Relaxed structures: La2Ru3Co

In La2Ru3Co, every Co atom was replaced by Mn, Fe or Pt. Each began in the structure of La2Ru3Co, and the atoms and the lattice relaxed within its symmetry.

La2Ru3Co (R-3m), spin-polarized, relaxed in BEEF-vdW (VASP):
{"group": "R-3m", "cell": {"a": 5.416, "c": 13.276}, "sites": [["Co", "3a", 0, 0, 0], ["La", "6c", 0, 0, 0.376], ["Ru", "9d", 0, 0.5, 0.5]]}

La2Ru3Mn (R-3m), spin-polarized, relaxed in r2SCAN (our DFT code):
{"group": "R-3m", "cell": {"a": 5.518, "c": 12.981}, "sites": [["La", "6c", 0, 0, 0.3776], ["Mn", "3a", 0, 0, 0], ["Ru", "9d", 0, 0.5, 0.5]]}

La2Ru3Fe (R-3m), spin-polarized, relaxed in r2SCAN (our DFT code) (doubtful):
{"group": "R-3m", "cell": {"a": 5.586, "c": 12.418}, "sites": [["Fe", "3a", 0, 0, 0], ["La", "6c", 0, 0, 0.3721], ["Ru", "9d", 0, 0.5, 0.5]]}

La2Ru3Pt (R-3m), relaxed in BEEF-vdW (VASP):
{"group": "R-3m", "cell": {"a": 5.394, "c": 14.017}, "sites": [["La", "6c", 0, 0, 0.3793], ["Pt", "3a", 0, 0, 0], ["Ru", "9d", 0, 0.5, 0.5]]}

La2Ru3Pt (R-3m), relaxed in r2SCAN (our DFT code):
{"group": "R-3m", "cell": {"a": 5.327, "c": 13.986}, "sites": [["La", "6c", 0, 0, 0.3802], ["Pt", "3a", 0, 0, 0], ["Ru", "9d", 0, 0.5, 0.5]]}

La2Ru3Pt (R-3m), held on the lattice of La2Ru3Co, relaxed in PBEsol (our DFT code):
{"group": "R-3m", "cell": {"a": 5.299, "c": 13.039}, "sites": [["La", "6c", 0, 0, 0.3774], ["Pt", "3a", 0, 0, 0], ["Ru", "9d", 0, 0.5, 0.5]]}

La2Ru3Pt (R-3m), held on the lattice of La2Ru3Co, relaxed in r2SCAN (our DFT code):
{"group": "R-3m", "cell": {"a": 5.386, "c": 13.191}, "sites": [["La", "6c", 0, 0, 0.3777], ["Pt", "3a", 0, 0, 0], ["Ru", "9d", 0, 0.5, 0.5]]}
